Relaxed structures: Mg2Pd3Sb

In Mg2Pd3Sb, a fraction x of the Sb atoms was replaced by Bi. Every composition used one cell of 12 atoms with 2 of these sites, and the atoms and the lattice relaxed.

Mg2Pd3Sb (C2/m), relaxed in r2SCAN (VASP):
{"group": "C2/m", "cell": {"a": 7.866, "b": 4.562, "c": 5.538, "beta": 90.26}, "sites": [["Mg", "4i", 0.1668, 0.5, 0.1604], ["Pd", "2a", 0, 0, 0], ["Pd", "4i", 0.1663, 0.5, 0.669], ["Sb", "2c", 0, 0, 0.5]]}

Mg2Pd3Sb (C2/m), relaxed in PBEsol (VASP):
{"group": "C2/m", "cell": {"a": 7.832, "b": 4.542, "c": 5.51, "beta": 90.25}, "sites": [["Mg", "4i", 0.1668, 0.5, 0.1592], ["Pd", "2a", 0, 0, 0], ["Pd", "4i", 0.1664, 0.5, 0.6656], ["Sb", "2c", 0, 0, 0.5]]}

Mg2Pd3Sb (C2/m), relaxed in GAM (VASP):
{"group": "C2/m", "cell": {"a": 7.978, "b": 4.618, "c": 5.61, "beta": 90.12}, "sites": [["Mg", "4i", 0.1667, 0.5, 0.1682], ["Pd", "2a", 0, 0, 0], ["Pd", "4i", 0.1665, 0.5, 0.6684], ["Sb", "2c", 0, 0, 0.5]]}

Mg4Pd6BiSb (C2/m), relaxed in PBEsol (VASP):
{"group": "C2/m", "cell": {"a": 13.668, "b": 4.567, "c": 7.915, "beta": 125.36}, "sites": [["Bi", "2d", 0, 0.5, 0.5], ["Mg", "4i", 0.1702, 0, 0.5052], ["Mg", "4i", 0.1714, 0.5, 0.0034], ["Pd", "4i", 0.085, 0.5, 0.242], ["Pd", "4i", 0.087, 0, 0.7655], ["Pd", "4i", 0.2434, 0, 0.2453], ["Sb", "2a", 0, 0, 0]]}

Mg4Pd6BiSb (C2/m), relaxed in GAM (VASP):
{"group": "C2/m", "cell": {"a": 13.941, "b": 4.66, "c": 8.095, "beta": 125.29}, "sites": [["Bi", "2d", 0, 0.5, 0.5], ["Mg", "4i", 0.1666, 0, 0.4996], ["Mg", "4i", 0.1675, 0.5, 0.0016], ["Pd", "4i", 0.0846, 0.5, 0.2416], ["Pd", "4i", 0.0891, 0, 0.7674], ["Pd", "4i", 0.2438, 0, 0.2449], ["Sb", "2a", 0, 0, 0]]}

Mg2Pd3Bi (C2/m), relaxed in r2SCAN (VASP):
{"group": "C2/m", "cell": {"a": 7.944, "b": 4.609, "c": 5.721, "beta": 90.27}, "sites": [["Bi", "2c", 0, 0, 0.5], ["Mg", "4i", 0.1667, 0.5, 0.1592], ["Pd", "2a", 0, 0, 0], ["Pd", "4i", 0.1665, 0.5, 0.6906]]}

Mg2Pd3Bi (C2/m), relaxed in PBEsol (VASP):
{"group": "C2/m", "cell": {"a": 7.922, "b": 4.595, "c": 5.662, "beta": 90.27}, "sites": [["Bi", "2c", 0, 0, 0.5], ["Mg", "4i", 0.1667, 0.5, 0.1593], ["Pd", "2a", 0, 0, 0], ["Pd", "4i", 0.1666, 0.5, 0.6845]]}

Mg2Pd3Bi (C2/m), relaxed in GAM (VASP):
{"group": "C2/m", "cell": {"a": 8.146, "b": 4.716, "c": 5.787, "beta": 90.12}, "sites": [["Bi", "2c", 0, 0, 0.5], ["Mg", "4i", 0.1666, 0.5, 0.1652], ["Pd", "2a", 0, 0, 0], ["Pd", "4i", 0.1667, 0.5, 0.6842]]}
